Relaxed structures: MnPtGe

In MnPtGe, the spins of the Mn atoms were started parallel, alternating in sign from one plane of Mn to the next, or absent. The atoms, the lattice and the sizes of the moments relaxed in each state.

MnPtGe (P63/mmc), spins ferromagnetic, relaxed in PBE (VASP):
{"group": "P6_3/mmc", "cell": {"a": 4.334, "c": 5.614}, "sites": [["Ge", "2d", "1/3", "2/3", 0.75], ["Mn", "2a", 0, 0, 0], ["Pt", "2c", "1/3", "2/3", 0.25]]}

MnPtGe (P63/mmc), spins alternating (0001) planes, relaxed in PBE (VASP):
{"group": "P6_3/mmc", "cell": {"a": 4.338, "c": 5.683}, "sites": [["Ge", "2d", "1/3", "2/3", 0.75], ["Mn", "2a", 0, 0, 0], ["Pt", "2c", "1/3", "2/3", 0.25]]}

MnPtGe (started in P63/mmc), spins alternating (10-10) planes, relaxed in PBE (VASP):
{"group": "Cmcm", "cell": {"a": 4.308, "b": 7.596, "c": 5.588}, "sites": [["Ge", "4c", 0, 0.3336, 0.75], ["Mn", "4a", 0, 0, 0], ["Pt", "4c", 0, 0.3359, 0.25]]}

MnPtGe (P63/mmc), no spin, relaxed in PBE (VASP):
{"group": "P6_3/mmc", "cell": {"a": 4.278, "c": 5.312}, "sites": [["Ge", "2d", "1/3", "2/3", 0.75], ["Mn", "2a", 0, 0, 0], ["Pt", "2c", "1/3", "2/3", 0.25]]}
